Relaxed structures: CaSiO3

The amount of Sr in CaSiO3 was varied, by putting it in place of one Ca atom in cells of 70, 40 and 20 atoms. In each cell the atoms and the lattice relaxed.

CaSiO3 (Pm-3m), relaxed in r2SCAN+D3(BJ) (our DFT code):
{"group": "Pm-3m", "cell": {"a": 3.559}, "sites": [["Ca", "1a", 0, 0, 0], ["O", "3c", 0, 0.5, 0.5], ["Si", "1b", 0.5, 0.5, 0.5]]}

Sr substituting for Ca in CaSiO3 (Pm-3m), 7.14% Sr, relaxed in HSE06 (our DFT code):
{"group": "R-3", "cell": {"a": 13.37, "c": 12.378}, "sites": [["Ca", "3b", 0, 0, 0.5], ["Ca", "18f", 0.0474, 0.8094, 0.6665], ["Ca", "18f", 0.0481, 0.8096, 0.1669], ["O", "9d", 0, 0.5, 0.5], ["O", "9e", 0, 0.5, 0], ["O", "18f", 0.0233, 0.4037, 0.8339], ["O", "18f", 0.0242, 0.9038, 0.8315], ["O", "18f", 0.0242, 0.9053, 0.3341], ["O", "18f", 0.0247, 0.4053, 0.3341], ["O", "18f", 0.0721, 0.2167, 0.0003], ["O", "18f", 0.0721, 0.2147, 0.5004], ["Si", "6c", 0, 0, 0.2513], ["Si", "18f", 0.0475, 0.8095, 0.4166], ["Si", "18f", 0.048, 0.8087, 0.9162], ["Sr", "3a", 0, 0, 0]]}

Sr substituting for Ca in CaSiO3 (Pm-3m), 7.14% Sr, relaxed in PBEsol (our DFT code):
{"group": "R-3", "cell": {"a": 13.383, "c": 12.39}, "sites": [["Ca", "3b", 0, 0, 0.5], ["Ca", "18f", 0.0475, 0.8094, 0.6665], ["Ca", "18f", 0.0481, 0.8095, 0.167], ["O", "9d", 0, 0.5, 0.5], ["O", "9e", 0, 0.5, 0], ["O", "18f", 0.0234, 0.4036, 0.8339], ["O", "18f", 0.0242, 0.9038, 0.8314], ["O", "18f", 0.0243, 0.9053, 0.3341], ["O", "18f", 0.0247, 0.4053, 0.3342], ["O", "18f", 0.0721, 0.2168, 0.0003], ["O", "18f", 0.0722, 0.2148, 0.5005], ["Si", "6c", 0, 0, 0.2513], ["Si", "18f", 0.0475, 0.8095, 0.4166], ["Si", "18f", 0.048, 0.8087, 0.9162], ["Sr", "3a", 0, 0, 0]]}

Sr substituting for Ca in CaSiO3 (Pm-3m), 7.14% Sr, relaxed in r2SCAN (our DFT code):
{"group": "R-3", "cell": {"a": 13.385, "c": 12.392}, "sites": [["Ca", "3b", 0, 0, 0.5], ["Ca", "18f", 0.0474, 0.8094, 0.6665], ["Ca", "18f", 0.0482, 0.8096, 0.1669], ["O", "9d", 0, 0.5, 0.5], ["O", "9e", 0, 0.5, 0], ["O", "18f", 0.0233, 0.4036, 0.8339], ["O", "18f", 0.0242, 0.9038, 0.8314], ["O", "18f", 0.0243, 0.9053, 0.3342], ["O", "18f", 0.0248, 0.4053, 0.3342], ["O", "18f", 0.0721, 0.2168, 0.0003], ["O", "18f", 0.0721, 0.2147, 0.5005], ["Si", "6c", 0, 0, 0.2514], ["Si", "18f", 0.0474, 0.8095, 0.4166], ["Si", "18f", 0.0481, 0.8086, 0.9161], ["Sr", "3a", 0, 0, 0]]}

Sr substituting for Ca in CaSiO3 (Pm-3m), 7.14% Sr, relaxed in r2SCAN+D3(BJ) (our DFT code):
{"group": "R-3", "cell": {"a": 13.341, "c": 12.351}, "sites": [["Ca", "3b", 0, 0, 0.5], ["Ca", "18f", 0.0474, 0.8094, 0.6665], ["Ca", "18f", 0.0482, 0.8096, 0.1669], ["O", "9d", 0, 0.5, 0.5], ["O", "9e", 0, 0.5, 0], ["O", "18f", 0.0233, 0.4036, 0.8339], ["O", "18f", 0.0242, 0.9037, 0.8314], ["O", "18f", 0.0242, 0.9053, 0.3341], ["O", "18f", 0.0247, 0.4053, 0.3341], ["O", "18f", 0.0721, 0.2168, 0.0003], ["O", "18f", 0.0721, 0.2147, 0.5005], ["Si", "6c", 0, 0, 0.2514], ["Si", "18f", 0.0474, 0.8095, 0.4166], ["Si", "18f", 0.0481, 0.8086, 0.9161], ["Sr", "3a", 0, 0, 0]]}

Sr substituting for Ca in CaSiO3 (Pm-3m), 12.5% Sr, relaxed in HSE06 (our DFT code):
{"group": "Pm-3m", "cell": {"a": 7.156}, "sites": [["Ca", "1b", 0.5, 0.5, 0.5], ["Ca", "3c", 0, 0.5, 0.5], ["Ca", "3d", 0, 0, 0.5], ["O", "12i", 0, 0.2527, 0.2527], ["O", "12j", 0.2509, 0.2509, 0.5], ["Si", "8g", 0.2513, 0.2513, 0.2513], ["Sr", "1a", 0, 0, 0]]}

Sr substituting for Ca in CaSiO3 (Pm-3m), 12.5% Sr, relaxed in PBEsol (our DFT code):
{"group": "Pm-3m", "cell": {"a": 7.162}, "sites": [["Ca", "1b", 0.5, 0.5, 0.5], ["Ca", "3c", 0, 0.5, 0.5], ["Ca", "3d", 0, 0, 0.5], ["O", "12i", 0, 0.2527, 0.2527], ["O", "12j", 0.2508, 0.2508, 0.5], ["Si", "8g", 0.2512, 0.2512, 0.2512], ["Sr", "1a", 0, 0, 0]]}

Sr substituting for Ca in CaSiO3 (Pm-3m), 12.5% Sr, relaxed in r2SCAN (our DFT code):
{"group": "Pm-3m", "cell": {"a": 7.164}, "sites": [["Ca", "1b", 0.5, 0.5, 0.5], ["Ca", "3c", 0, 0.5, 0.5], ["Ca", "3d", 0, 0, 0.5], ["O", "12i", 0, 0.2528, 0.2528], ["O", "12j", 0.2509, 0.2509, 0.5], ["Si", "8g", 0.2514, 0.2514, 0.2514], ["Sr", "1a", 0, 0, 0]]}

Sr substituting for Ca in CaSiO3 (Pm-3m), 12.5% Sr, relaxed in r2SCAN+D3(BJ) (our DFT code):
{"group": "Pm-3m", "cell": {"a": 7.141}, "sites": [["Ca", "1b", 0.5, 0.5, 0.5], ["Ca", "3c", 0, 0.5, 0.5], ["Ca", "3d", 0, 0, 0.5], ["O", "12i", 0, 0.2528, 0.2528], ["O", "12j", 0.2509, 0.2509, 0.5], ["Si", "8g", 0.2513, 0.2513, 0.2513], ["Sr", "1a", 0, 0, 0]]}

Sr substituting for Ca in CaSiO3 (Pm-3m), 25% Sr, relaxed in HSE06 (our DFT code):
{"group": "Im-3m", "cell": {"a": 7.176}, "sites": [["Ca", "6b", 0, 0, 0.5], ["O", "24h", 0, 0.2518, 0.2518], ["Si", "8c", 0.25, 0.25, 0.25], ["Sr", "2a", 0, 0, 0]]}

Sr substituting for Ca in CaSiO3 (Pm-3m), 25% Sr, relaxed in PBEsol (our DFT code):
{"group": "Im-3m", "cell": {"a": 7.183}, "sites": [["Ca", "6b", 0, 0, 0.5], ["O", "24h", 0, 0.2519, 0.2519], ["Si", "8c", 0.25, 0.25, 0.25], ["Sr", "2a", 0, 0, 0]]}

Sr substituting for Ca in CaSiO3 (Pm-3m), 25% Sr, relaxed in r2SCAN (our DFT code):
{"group": "Im-3m", "cell": {"a": 7.186}, "sites": [["Ca", "6b", 0, 0, 0.5], ["O", "24h", 0, 0.2519, 0.2519], ["Si", "8c", 0.25, 0.25, 0.25], ["Sr", "2a", 0, 0, 0]]}

Sr substituting for Ca in CaSiO3 (Pm-3m), 25% Sr, relaxed in LDA (Quantum ESPRESSO):
{"group": "Im-3m", "cell": {"a": 7.099}, "sites": [["Ca", "6b", 0, 0, 0.5], ["O", "24h", 0, 0.2519, 0.2519], ["Si", "8c", 0.25, 0.25, 0.25], ["Sr", "2a", 0, 0, 0]]}

Sr substituting for Ca in CaSiO3 (Pm-3m), 25% Sr, relaxed in r2SCAN+D3(BJ) (our DFT code):
{"group": "Im-3m", "cell": {"a": 7.162}, "sites": [["Ca", "6b", 0, 0, 0.5], ["O", "24h", 0, 0.2519, 0.2519], ["Si", "8c", 0.25, 0.25, 0.25], ["Sr", "2a", 0, 0, 0]]}
